Relaxed structures: ZrMoS2Te2

In ZrMoS2Te2, every Zr atom was replaced by Ti or Hf. Each began in the structure of ZrMoS2Te2, and the atoms and the lattice relaxed within its symmetry.

ZrMoS2Te2 (P3m1), relaxed in r2SCAN+D3(BJ) (VASP):
{"group": "P3m1", "cell": {"a": 3.542, "c": 13.128}, "sites": [["Mo", "1b", "1/3", "2/3", 0.2227], ["S", "1a", 0, 0, 0.1163], ["S", "1b", "1/3", "2/3", 0.8921], ["Te", "1a", 0, 0, 0.3618], ["Te", "1b", "1/3", "2/3", 0.6256], ["Zr", "1a", 0, 0, 0.7815]]}

ZrMoS2Te2 (P3m1), relaxed in rev-vdW-DF2 (VASP):
{"group": "P3m1", "cell": {"a": 3.51, "c": 13.225}, "sites": [["Mo", "1b", "1/3", "2/3", 0.2229], ["S", "1a", 0, 0, 0.1157], ["S", "1b", "1/3", "2/3", 0.894], ["Te", "1a", 0, 0, 0.3634], ["Te", "1b", "1/3", "2/3", 0.6223], ["Zr", "1a", 0, 0, 0.7817]]}

TiMoS2Te2 (P3m1), relaxed in r2SCAN+D3(BJ) (VASP):
{"group": "P3m1", "cell": {"a": 3.438, "c": 13.046}, "sites": [["Mo", "1b", "1/3", "2/3", 0.2217], ["S", "1a", 0, 0, 0.1121], ["S", "1b", "1/3", "2/3", 0.8846], ["Te", "1a", 0, 0, 0.3644], ["Te", "1b", "1/3", "2/3", 0.634], ["Ti", "1a", 0, 0, 0.7833]]}

HfMoS2Te2 (P3m1), relaxed in r2SCAN+D3(BJ) (VASP) (doubtful):
{"group": "P3m1", "cell": {"a": 3.516, "c": 13.175}, "sites": [["Hf", "1a", 0, 0, 0.7811], ["Mo", "1b", "1/3", "2/3", 0.2232], ["S", "1a", 0, 0, 0.1163], ["S", "1b", "1/3", "2/3", 0.8902], ["Te", "1a", 0, 0, 0.3623], ["Te", "1b", "1/3", "2/3", 0.6269]]}

TiMoS2Te2 (P3m1), held on the lattice of ZrMoS2Te2, relaxed in r2SCAN+D3(BJ) (VASP):
{"group": "P3m1", "cell": {"a": 3.541, "c": 13.13}, "sites": [["Mo", "1b", "1/3", "2/3", 0.2219], ["S", "1a", 0, 0, 0.1151], ["S", "1b", "1/3", "2/3", 0.8816], ["Te", "1a", 0, 0, 0.3611], ["Te", "1b", "1/3", "2/3", 0.6367], ["Ti", "1a", 0, 0, 0.7836]]}

TiMoS2Te2 (P3m1), held on the lattice of ZrMoS2Te2, relaxed in rev-vdW-DF2 (VASP):
{"group": "P3m1", "cell": {"a": 3.51, "c": 13.225}, "sites": [["Mo", "1b", "1/3", "2/3", 0.2223], ["S", "1a", 0, 0, 0.1149], ["S", "1b", "1/3", "2/3", 0.8815], ["Te", "1a", 0, 0, 0.3631], ["Te", "1b", "1/3", "2/3", 0.635], ["Ti", "1a", 0, 0, 0.7832]]}
